Relaxed structures: In5AsSb4

In In5AsSb4, one Sb atom in 12 was replaced by Sn or Te. All runs used one cell of 30 atoms, in which the atoms and the lattice relaxed.

In5AsSb4 (I-4), relaxed in GAM (VASP):
{"group": "I-4", "cell": {"a": 10.514, "c": 6.691}, "sites": [["As", "2a", 0, 0, 0], ["In", "2d", 0, 0.5, 0.75], ["In", "8g", 0.0959, 0.1921, 0.2362], ["Sb", "8g", 0.1002, 0.7032, 0.5]]}

In5AsSb4 (I-4), relaxed in HSE06 (our DFT code):
{"group": "I-4", "cell": {"a": 10.208, "c": 6.456}, "sites": [["As", "2a", 0, 0, 0], ["In", "2d", 0, 0.5, 0.75], ["In", "8g", 0.0956, 0.8078, 0.2358], ["Sb", "8g", 0.1004, 0.2966, 0.5]]}

Sn substituting for Sb in In5AsSb4 (I-4), 1 in 12, relaxed in r2SCAN (our DFT code):
30
Lattice="-10.2054 0.0032 -0.0165 0.0032 -10.2228 0.0018 -5.0854 -5.1115 9.6799" pbc="T T T"
As -10.177 -10.218 -0.014
Sb -2.084 -4.063 0.014
Sb -6.121 -2.107 0.002
In -9.22 -8.252 1.517
In -0.963 -1.948 1.524
In -5.067 -10.214 1.559
In -3.165 -6.114 1.672
In -7.074 -4.164 1.697
Sb -3.03 -11.248 3.231
Sb -7.155 -9.213 3.206
Sb -11.225 -7.158 3.205
As -5.1 -5.102 3.226
Sb -9.178 -3.032 3.221
In -6.066 -7.084 4.725
In -4.129 -3.151 4.752
In -8.239 -11.197 4.933
In -12.153 -9.227 4.897
In -10.192 -5.112 4.852
As -10.21 -10.214 6.43
Sb -4.068 -8.138 6.45
Sb -12.282 -4.073 6.443
Sb -6.124 -12.302 6.464
Sb -8.097 -6.127 6.454
In -11.121 -12.199 7.982
In -9.212 -8.264 7.951
In -5.107 -10.21 8.07
In -7.059 -14.356 8.21
In -13.31 -6.097 8.15
Sb -13.225 -11.252 9.642
Sn -9.167 -13.242 9.671

Sn substituting for Sb in In5AsSb4 (I-4), 1 in 12, relaxed in PBEsol (our DFT code):
30
Lattice="-10.1678 0.0018 -0.0205 0.0018 -10.1772 0.008 -5.0635 -5.0953 9.629" pbc="T T T"
As -10.137 -10.172 -0.01
Sb -2.08 -4.043 0.013
Sb -6.097 -2.102 0.003
In -9.183 -8.216 1.514
In -0.958 -1.94 1.517
In -5.047 -10.174 1.554
In -3.143 -6.081 1.666
In -7.051 -4.151 1.687
Sb -3.019 -11.2 3.221
Sb -7.126 -9.176 3.192
Sb -11.183 -7.129 3.189
As -5.083 -5.087 3.206
Sb -9.146 -3.022 3.2
In -6.04 -7.058 4.703
In -4.113 -3.143 4.725
In -10.152 -5.089 4.827
In -8.209 -11.152 4.909
In -12.109 -9.19 4.871
Sb -6.104 -12.253 6.433
As -10.174 -10.176 6.397
Sb -4.052 -8.105 6.42
Sb -8.066 -6.101 6.422
Sb -12.238 -4.062 6.407
In -11.085 -12.149 7.94
In -9.177 -8.232 7.906
In -5.088 -10.168 8.029
In -13.254 -6.079 8.108
In -7.022 -14.299 8.174
Sn -9.134 -13.188 9.619
Sb -13.179 -11.21 9.59

Sn substituting for Sb in In5AsSb4 (I-4), 1 in 12, relaxed in GAM (VASP):
30
Lattice="-10.5573 0.0011 -0.0136 0.0011 -10.5628 0.006 -5.2652 -5.2865 9.9939" pbc="T T T"
Sb -2.149 -4.191 0.004
Sb -6.336 -2.179 0.003
As -10.523 0 -0.012
In -5.256 -10.583 1.637
In -9.537 -8.526 1.58
In -0.994 -2.017 1.578
In -3.252 -6.29 1.734
In -7.324 -4.299 1.75
Sb -3.132 -11.631 3.342
Sb -7.404 -9.516 3.32
Sb -11.613 -7.403 3.321
As -5.284 -5.278 3.332
Sb -9.495 -3.139 3.328
In -6.276 -7.324 4.892
In -4.275 -3.261 4.913
In -10.547 -5.277 5.008
In -8.533 -11.575 5.091
In -12.578 -9.539 5.059
As -10.566 -10.559 6.645
Sb -6.344 -12.703 6.674
Sb -4.208 -8.417 6.661
Sb -8.392 -6.338 6.658
Sb -12.706 -4.219 6.651
In -11.539 -12.601 8.249
In -9.535 -8.539 8.215
In -5.286 -10.548 8.33
In -13.769 -6.311 8.41
In -7.282 -14.848 8.461
Sn -9.489 -13.696 9.992
Sb -13.703 -11.63 9.966

Sn substituting for Sb in In5AsSb4 (I-4), 1 in 12, relaxed in HSE06 (our DFT code):
30
Lattice="-10.2029 0.0202 -0.0072 0.0202 -10.228 0.0001 -5.0845 -5.104 9.6816" pbc="T T T"
Sb -2.075 -4.068 0.015
Sb -6.115 -2.089 0.005
In -9.206 -8.243 1.522
In -0.961 -1.948 1.527
In -5.051 -10.207 1.578
In -3.161 -6.108 1.683
In -7.063 -4.15 1.7
Sb -3.009 -11.254 3.231
Sb -7.143 -9.205 3.21
Sb -11.213 -7.147 3.209
As -5.092 -5.094 3.233
Sb -9.169 -3.019 3.224
In -6.062 -7.077 4.734
In -4.128 -3.14 4.763
In -8.223 -11.185 4.937
In -12.141 -9.211 4.905
In -10.187 -5.095 4.856
As -10.196 -10.199 6.435
Sb -4.058 -8.139 6.448
Sb -6.109 -12.298 6.462
Sb -8.094 -6.121 6.452
Sb -12.272 -4.053 6.451
In -11.107 -12.179 7.991
In -9.203 -8.248 7.964
In -5.097 -10.208 8.073
In -7.048 -14.351 8.205
In -13.303 -6.075 8.155
Sn -9.148 -13.236 9.671
Sb -13.211 -11.234 9.651
As -15.264 -5.086 9.666

Te substituting for Sb in In5AsSb4 (I-4), 1 in 12, relaxed in r2SCAN (our DFT code):
30
Lattice="-10.2352 -0.0172 0.016 -0.0173 -10.2762 0.0349 -5.1415 -5.1799 9.7868" pbc="T T T"
Te -4.108 -8.199 0.038
As -0.014 -0.011 0.015
Sb -8.159 -6.179 0.061
In -0.986 -1.994 1.533
In -9.273 -8.322 1.558
In -5.161 -10.358 1.736
In -7.081 -4.15 1.748
In -3.123 -6.053 1.81
Sb -3.036 -11.332 3.318
Sb -7.234 -9.249 3.304
Sb -11.272 -7.289 3.303
As -5.146 -5.16 3.294
Sb -9.221 -3.077 3.272
In -6.106 -7.131 4.832
In -4.15 -3.182 4.806
In -10.252 -5.161 4.886
In -8.293 -11.286 5.003
In -12.225 -9.324 5.043
Sb -8.204 -6.226 6.532
Sb -12.335 -4.175 6.538
Sb -6.178 -12.386 6.557
As -10.245 -10.311 6.554
Sb -4.118 -8.217 6.556
In -11.324 -12.247 8.029
In -9.286 -8.343 8.087
In -7.051 -14.51 8.21
In -5.124 -10.311 8.176
In -13.425 -6.159 8.27
Sb -7.23 -9.305 9.789
Sb -11.3 -7.281 9.793

Te substituting for Sb in In5AsSb4 (I-4), 1 in 12, relaxed in PBEsol (our DFT code):
30
Lattice="-10.1847 -0.0003 0.0013 -0.0003 -10.1979 0.0209 -5.0937 -5.1189 9.7267" pbc="T T T"
Te -4.076 -8.126 0.018
Sb -8.106 -6.111 0.039
As -0.017 -0.008 0.014
In -9.209 -8.243 1.527
In -0.978 -1.982 1.525
In -5.114 -10.266 1.708
In -7.035 -4.101 1.728
In -3.095 -6.009 1.789
Sb -9.167 -3.029 3.235
Sb -2.996 -11.231 3.28
Sb -7.178 -9.157 3.263
Sb -11.198 -7.213 3.259
As -5.107 -5.106 3.262
In -6.058 -7.062 4.797
In -10.189 -5.102 4.841
In -4.116 -3.147 4.774
In -8.224 -11.183 4.954
In -12.142 -9.231 4.998
Sb -6.117 -12.27 6.495
As -10.164 -10.207 6.493
Sb -4.076 -8.135 6.506
Sb -8.145 -6.152 6.476
Sb -12.26 -4.114 6.48
In -11.233 -12.133 7.967
In -9.214 -8.255 8.027
In -6.989 -14.377 8.148
In -5.07 -10.218 8.119
In -13.34 -6.081 8.209
Sb -7.166 -9.209 9.716
Sb -11.217 -7.187 9.715

Te substituting for Sb in In5AsSb4 (I-4), 1 in 12, relaxed in GAM (VASP):
30
Lattice="-10.5432 -0.0135 0.013 -0.0135 -10.5788 0.0293 -5.2908 -5.3241 10.0818" pbc="T T T"
Te -4.226 -8.442 0.034
As -10.549 -0.025 0.027
Sb -8.413 -6.357 0.051
In -9.545 -8.56 1.606
In -1.015 -2.049 1.589
In -5.317 -10.663 1.779
In -7.296 -4.272 1.79
In -3.209 -6.228 1.858
Sb -3.13 -11.66 3.406
Sb -7.444 -9.521 3.396
Sb -11.604 -7.485 3.399
As -5.295 -5.306 3.39
Sb -9.494 -3.167 3.369
In -6.287 -7.342 4.975
In -10.552 -5.304 5.038
In -4.268 -3.267 4.957
In -8.538 -11.62 5.145
In -12.594 -9.584 5.174
Sb -6.358 -12.741 6.75
As -10.553 -10.603 6.743
Sb -4.237 -8.457 6.748
Sb -8.442 -6.404 6.725
Sb -12.698 -4.285 6.729
In -11.666 -12.596 8.268
In -9.557 -8.58 8.333
In -7.248 -14.934 8.446
In -5.28 -10.606 8.418
In -13.816 -6.337 8.505
Sb -7.437 -9.563 10.082
Sb -11.634 -7.484 10.086

Te substituting for Sb in In5AsSb4 (I-4), 1 in 12, relaxed in HSE06 (our DFT code):
30
Lattice="-10.2499 -0.0051 0.0052 -0.0051 -10.2711 0.0121 -5.1325 -5.1497 9.7449" pbc="T T T"
Te -4.102 -8.189 0.013
Sb -8.166 -6.163 0.034
As -0.009 -0.007 0.014
In -9.275 -8.305 1.532
In -0.983 -1.991 1.531
In -5.155 -10.345 1.705
In -7.088 -4.139 1.724
In -3.122 -6.048 1.786
Sb -9.223 -3.057 3.248
Sb -3.025 -11.314 3.278
Sb -7.224 -9.226 3.266
Sb -11.276 -7.256 3.265
As -5.144 -5.142 3.267
In -6.102 -7.115 4.803
In -4.15 -3.167 4.789
In -10.256 -5.139 4.856
In -8.288 -11.262 4.956
In -12.229 -9.296 4.992
Sb -6.168 -12.351 6.504
As -10.242 -10.277 6.501
Sb -4.103 -8.193 6.513
Sb -8.198 -6.196 6.49
Sb -12.338 -4.14 6.497
In -11.319 -12.217 7.976
In -9.281 -8.313 8.042
In -5.117 -10.284 8.13
In -7.039 -14.479 8.151
In -13.427 -6.128 8.221
Sb -7.217 -9.263 9.736
Sb -11.293 -7.237 9.737
